Computed properties of NiPO3 (R3m)

This crystal was derived from FePO3 (R3c; itself made from BiFeO3 by substitution) by replacing Fe by Ni.

How was it computed?
PBEsol: plane-wave DFT (VASP), gave the structure
CHGNet 0.3.0: machine-learned potential, relaxed for itself

Computing times, on virtual CPUs of a shared server
Method | k-points | One run
PBEsol (VASP) | 7×7×7 | 2.2 min on 2 CPUs
mBJ (VASP) | 7×7×7 | 11 min on 2 CPUs
CHGNet 0.3.0 | n/a | under 1 s on 1 CPU
One run is the wall time to compute the 10-atom cell from scratch, at fixed geometry with those k-points, plus any analysis of its bands, orbitals and charges, which differs between methods.

A machine-learned potential finds that this structure, once disturbed, distorts and gains at least 267 meV per atom. The properties listed below are for a state with no moment on Ni. The formation energy's elemental references include orthorhombic P.

Where are the atoms?
The crystal is trigonal (R3m). Its 10-atom cell in POSCAR format:
NiPO3
1.0
-2.6246 -1.5153 4.7646
2.6246 -1.5153 4.7646
0 3.0306 4.7646
O P Ni
6 2 2
Direct
0.9572 0.9572 0.4111
0.9572 0.4111 0.9572
0.4111 0.9572 0.9572
0.4571 0.9111 0.4571
0.9111 0.4571 0.4571
0.4571 0.4571 0.9111
0.5419 0.5419 0.5419
0.0419 0.0419 0.0419
0.2096 0.2096 0.2096
0.7096 0.7096 0.7096

Ni has 6 O at 1.90 to 2.00 and 1 P at 2.40 Å.

What is known of its stability?
At 0 K, CHGNet 0.3.0 finds it unstable against strain.

What does the calculation predict?
Property | PBEsol | CHGNet 0.3.0
Formation energy (eV/atom) | −1.070 | n/a
Volume per atom (Å³) | 11.37 | 15.76

It has no band gap in PBEsol.